Relaxed structures: Cs3Bi2Br9

In Cs3Bi2Br9, one Br atom in 18 (next to 2 Bi) was replaced by S or Te. All runs used one cell of 28 atoms, in which the atoms and the lattice relaxed.

Cs3Bi2Br9 (P-3m1), relaxed in r2SCAN (VASP):
{"group": "P-3m1", "cell": {"a": 8.032, "c": 9.931}, "sites": [["Bi", "2d", "1/3", "2/3", 0.8102], ["Br", "3e", 0, 0.5, 0], ["Br", "6i", 0.167, 0.3341, 0.6623], ["Cs", "1a", 0, 0, 0], ["Cs", "2d", "1/3", "2/3", 0.3373]]}

S substituting for Br (next to 2 Bi) in Cs3Bi2Br9 (P-3m1), 1 in 18, spin-polarized, relaxed in r2SCAN (VASP):
{"group": "C2/m", "cell": {"a": 13.788, "b": 8.014, "c": 19.652, "beta": 90.91}, "sites": [["Bi", "4i", 0.1474, 0.5, 0.0868], ["Bi", "4i", 0.1693, 0.5, 0.5965], ["Br", "2d", 0, 0.5, 0.5], ["Br", "4e", 0.25, 0.25, 0], ["Br", "4f", 0.25, 0.25, 0.5], ["Br", "4i", 0.1613, 0, 0.329], ["Br", "4i", 0.1819, 0, 0.8344], ["Br", "8j", 0.0748, 0.2501, 0.1658], ["Br", "8j", 0.0874, 0.2498, 0.6713], ["Cs", "2a", 0, 0, 0], ["Cs", "2c", 0, 0, 0.5], ["Cs", "4i", 0.1633, 0.5, 0.3288], ["Cs", "4i", 0.1719, 0.5, 0.8358], ["S", "2b", 0, 0.5, 0]]}

S substituting for Br (next to 2 Bi) in Cs3Bi2Br9 (P-3m1), 1 in 18, spin-polarized, relaxed in PBEsol (VASP):
{"group": "C2/m", "cell": {"a": 13.623, "b": 7.882, "c": 19.346, "beta": 90.81}, "sites": [["Bi", "4i", 0.1474, 0.5, 0.0872], ["Bi", "4i", 0.1687, 0.5, 0.5972], ["Br", "2d", 0, 0.5, 0.5], ["Br", "4e", 0.25, 0.25, 0], ["Br", "4f", 0.25, 0.25, 0.5], ["Br", "4i", 0.1605, 0, 0.3273], ["Br", "4i", 0.1799, 0, 0.8333], ["Br", "8j", 0.0747, 0.246, 0.1674], ["Br", "8j", 0.0858, 0.2461, 0.6728], ["Cs", "2a", 0, 0, 0], ["Cs", "2c", 0, 0, 0.5], ["Cs", "4i", 0.1641, 0.5, 0.3273], ["Cs", "4i", 0.1695, 0.5, 0.8366], ["S", "2b", 0, 0.5, 0]]}

Te substituting for Br (next to 2 Bi) in Cs3Bi2Br9 (P-3m1), 1 in 18, spin-polarized, relaxed in r2SCAN (VASP):
{"group": "C2/m", "cell": {"a": 13.874, "b": 8.04, "c": 20.211, "beta": 90.58}, "sites": [["Bi", "4i", 0.1656, 0.5, 0.4069], ["Bi", "4i", 0.1723, 0.5, 0.9012], ["Br", "2d", 0, 0.5, 0.5], ["Br", "4e", 0.25, 0.25, 0], ["Br", "4f", 0.25, 0.25, 0.5], ["Br", "4i", 0.1558, 0, 0.1687], ["Br", "4i", 0.1677, 0, 0.6649], ["Br", "8j", 0.0822, 0.251, 0.3334], ["Br", "8j", 0.0917, 0.253, 0.8256], ["Cs", "2a", 0, 0, 0], ["Cs", "2c", 0, 0, 0.5], ["Cs", "4i", 0.167, 0.5, 0.1789], ["Cs", "4i", 0.1707, 0.5, 0.6683], ["Te", "2b", 0, 0.5, 0]]}

Te substituting for Br (next to 2 Bi) in Cs3Bi2Br9 (P-3m1), 1 in 18, spin-polarized, relaxed in PBEsol (VASP):
{"group": "C2/m", "cell": {"a": 13.584, "b": 7.913, "c": 19.964, "beta": 90.74}, "sites": [["Bi", "4i", 0.1654, 0.5, 0.4061], ["Bi", "4i", 0.1727, 0.5, 0.9007], ["Br", "2d", 0, 0.5, 0.5], ["Br", "4e", 0.25, 0.25, 0], ["Br", "4f", 0.25, 0.25, 0.5], ["Br", "4i", 0.1514, 0, 0.1685], ["Br", "4i", 0.1655, 0, 0.6666], ["Br", "8j", 0.0799, 0.2475, 0.332], ["Br", "8j", 0.0915, 0.2478, 0.8248], ["Cs", "2a", 0, 0, 0], ["Cs", "2c", 0, 0, 0.5], ["Cs", "4i", 0.1626, 0.5, 0.1784], ["Cs", "4i", 0.1722, 0.5, 0.6696], ["Te", "2b", 0, 0.5, 0]]}
